Relaxed structures: Hf2ZrS4Te2

In Hf2ZrS4Te2, every Hf atom was replaced by Sn or Pt. Each began in the structure of Hf2ZrS4Te2, and the atoms and the lattice relaxed within its symmetry.

Hf2ZrS4Te2 (P3m1), relaxed in rVV10 (our DFT code):
{"group": "P3m1", "cell": {"a": 3.775, "c": 18.627}, "sites": [["Hf", "1a", 0, 0, 0.0205], ["Hf", "1a", 0, 0, 0.3254], ["S", "1b", "1/3", "2/3", 0.0916], ["S", "1b", "1/3", "2/3", 0.4012], ["S", "1b", "1/3", "2/3", 0.7488], ["S", "1c", "2/3", "1/3", 0.2498], ["Te", "1c", "2/3", "1/3", 0.5702], ["Te", "1c", "2/3", "1/3", 0.9164], ["Zr", "1a", 0, 0, 0.6761]]}

Hf2ZrS4Te2 (P3m1), relaxed in vdW-DF3-opt2 (Quantum ESPRESSO):
{"group": "P3m1", "cell": {"a": 3.711, "c": 18.508}, "sites": [["Hf", "1a", 0, 0, 0.0195], ["Hf", "1a", 0, 0, 0.3258], ["S", "1b", "1/3", "2/3", 0.0913], ["S", "1b", "1/3", "2/3", 0.4021], ["S", "1b", "1/3", "2/3", 0.75], ["S", "1c", "2/3", "1/3", 0.2497], ["Te", "1c", "2/3", "1/3", 0.5701], ["Te", "1c", "2/3", "1/3", 0.9154], ["Zr", "1a", 0, 0, 0.6762]]}

Hf2ZrS4Te2 (P3m1), relaxed in r2SCAN+rVV10 (our DFT code):
{"group": "P3m1", "cell": {"a": 3.74, "c": 18.686}, "sites": [["Hf", "1a", 0, 0, 0.0197], ["Hf", "1a", 0, 0, 0.3256], ["S", "1b", "1/3", "2/3", 0.0899], ["S", "1b", "1/3", "2/3", 0.4001], ["S", "1b", "1/3", "2/3", 0.7477], ["S", "1c", "2/3", "1/3", 0.2512], ["Te", "1c", "2/3", "1/3", 0.5721], ["Te", "1c", "2/3", "1/3", 0.9179], ["Zr", "1a", 0, 0, 0.6758]]}

Hf2ZrS4Te2 (P3m1), relaxed in optB88-vdW (CP2K):
{"group": "P3m1", "cell": {"a": 3.745, "c": 18.563}, "sites": [["Hf", "1a", 0, 0, 0.0226], ["Hf", "1a", 0, 0, 0.3233], ["S", "1b", "1/3", "2/3", 0.0932], ["S", "1b", "1/3", "2/3", 0.3986], ["S", "1b", "1/3", "2/3", 0.7486], ["S", "1c", "2/3", "1/3", 0.2484], ["Te", "1c", "2/3", "1/3", 0.5702], ["Te", "1c", "2/3", "1/3", 0.919], ["Zr", "1a", 0, 0, 0.676]]}

Sn2ZrS4Te2 (P3m1), relaxed in vdW-DF3-opt2 (Quantum ESPRESSO):
{"group": "P3m1", "cell": {"a": 3.78, "c": 18.432}, "sites": [["S", "1b", "1/3", "2/3", 0.0993], ["S", "1b", "1/3", "2/3", 0.4071], ["S", "1b", "1/3", "2/3", 0.7439], ["S", "1c", "2/3", "1/3", 0.2487], ["Sn", "1a", 0, 0, 0.0202], ["Sn", "1a", 0, 0, 0.3275], ["Te", "1c", "2/3", "1/3", 0.5671], ["Te", "1c", "2/3", "1/3", 0.9142], ["Zr", "1a", 0, 0, 0.6719]]}

Sn2ZrS4Te2 (P3m1), relaxed in r2SCAN+rVV10 (our DFT code):
{"group": "P3m1", "cell": {"a": 3.78, "c": 18.74}, "sites": [["S", "1b", "1/3", "2/3", 0.0946], ["S", "1b", "1/3", "2/3", 0.4035], ["S", "1b", "1/3", "2/3", 0.744], ["S", "1c", "2/3", "1/3", 0.2512], ["Sn", "1a", 0, 0, 0.0182], ["Sn", "1a", 0, 0, 0.327], ["Te", "1c", "2/3", "1/3", 0.5709], ["Te", "1c", "2/3", "1/3", 0.9172], ["Zr", "1a", 0, 0, 0.6734]]}

Sn2ZrS4Te2 (P3m1), relaxed in optB88-vdW (CP2K):
{"group": "P3m1", "cell": {"a": 3.846, "c": 18.621}, "sites": [["S", "1b", "1/3", "2/3", 0.1012], ["S", "1b", "1/3", "2/3", 0.4047], ["S", "1b", "1/3", "2/3", 0.7413], ["S", "1c", "2/3", "1/3", 0.2474], ["Sn", "1a", 0, 0, 0.0226], ["Sn", "1a", 0, 0, 0.3256], ["Te", "1c", "2/3", "1/3", 0.5687], ["Te", "1c", "2/3", "1/3", 0.9165], ["Zr", "1a", 0, 0, 0.6721]]}

Pt2ZrS4Te2 (P3m1), relaxed in vdW-DF3-opt2 (Quantum ESPRESSO):
{"group": "P3m1", "cell": {"a": 3.712, "c": 16.239}, "sites": [["Pt", "1a", 0, 0, 0.0341], ["Pt", "1a", 0, 0, 0.3127], ["S", "1b", "1/3", "2/3", 0.1081], ["S", "1b", "1/3", "2/3", 0.3839], ["S", "1b", "1/3", "2/3", 0.7576], ["S", "1c", "2/3", "1/3", 0.2415], ["Te", "1c", "2/3", "1/3", 0.5516], ["Te", "1c", "2/3", "1/3", 0.9388], ["Zr", "1a", 0, 0, 0.6717]]}

Pt2ZrS4Te2 (P3m1), relaxed in r2SCAN+rVV10 (our DFT code):
{"group": "P3m1", "cell": {"a": 3.706, "c": 16.693}, "sites": [["Pt", "1a", 0, 0, 0.0312], ["Pt", "1a", 0, 0, 0.3123], ["S", "1b", "1/3", "2/3", 0.1037], ["S", "1b", "1/3", "2/3", 0.3811], ["S", "1b", "1/3", "2/3", 0.7561], ["S", "1c", "2/3", "1/3", 0.2437], ["Te", "1c", "2/3", "1/3", 0.5568], ["Te", "1c", "2/3", "1/3", 0.9419], ["Zr", "1a", 0, 0, 0.6731]]}

Pt2ZrS4Te2 (P3m1), relaxed in optB88-vdW (CP2K):
{"group": "P3m1", "cell": {"a": 3.738, "c": 16.857}, "sites": [["Pt", "1a", 0, 0, 0.0331], ["Pt", "1a", 0, 0, 0.3123], ["S", "1b", "1/3", "2/3", 0.1051], ["S", "1b", "1/3", "2/3", 0.382], ["S", "1b", "1/3", "2/3", 0.7547], ["S", "1c", "2/3", "1/3", 0.2426], ["Te", "1c", "2/3", "1/3", 0.5571], ["Te", "1c", "2/3", "1/3", 0.9399], ["Zr", "1a", 0, 0, 0.6733]]}

Pt2ZrS4Te2 (P3m1), held on the lattice of Hf2ZrS4Te2, relaxed in rVV10 (our DFT code):
{"group": "P3m1", "cell": {"a": 3.775, "c": 18.627}, "sites": [["Pt", "1a", 0, 0, 0.035], ["Pt", "1a", 0, 0, 0.3095], ["S", "1b", "1/3", "2/3", 0.102], ["S", "1b", "1/3", "2/3", 0.373], ["S", "1b", "1/3", "2/3", 0.745], ["S", "1c", "2/3", "1/3", 0.2464], ["Te", "1c", "2/3", "1/3", 0.5649], ["Te", "1c", "2/3", "1/3", 0.9526], ["Zr", "1a", 0, 0, 0.6717]]}

Pt2ZrS4Te2 (P3m1), held on the lattice of Hf2ZrS4Te2, relaxed in r2SCAN+rVV10 (our DFT code):
{"group": "P3m1", "cell": {"a": 3.739, "c": 18.69}, "sites": [["Pt", "1a", 0, 0, 0.0528], ["Pt", "1a", 0, 0, 0.3134], ["S", "1b", "1/3", "2/3", 0.1173], ["S", "1b", "1/3", "2/3", 0.3743], ["S", "1b", "1/3", "2/3", 0.7214], ["S", "1c", "2/3", "1/3", 0.2528], ["Te", "1c", "2/3", "1/3", 0.545], ["Te", "1c", "2/3", "1/3", 0.974], ["Zr", "1a", 0, 0, 0.6491]]}

Pt2ZrS4Te2 (P3m1), held on the lattice of Hf2ZrS4Te2, relaxed in optB88-vdW (CP2K):
{"group": "P3m1", "cell": {"a": 3.745, "c": 18.57}, "sites": [["Pt", "1a", 0, 0, 0.038], ["Pt", "1a", 0, 0, 0.3071], ["S", "1b", "1/3", "2/3", 0.104], ["S", "1b", "1/3", "2/3", 0.371], ["S", "1b", "1/3", "2/3", 0.7455], ["S", "1c", "2/3", "1/3", 0.2436], ["Te", "1c", "2/3", "1/3", 0.5656], ["Te", "1c", "2/3", "1/3", 0.9531], ["Zr", "1a", 0, 0, 0.6721]]}
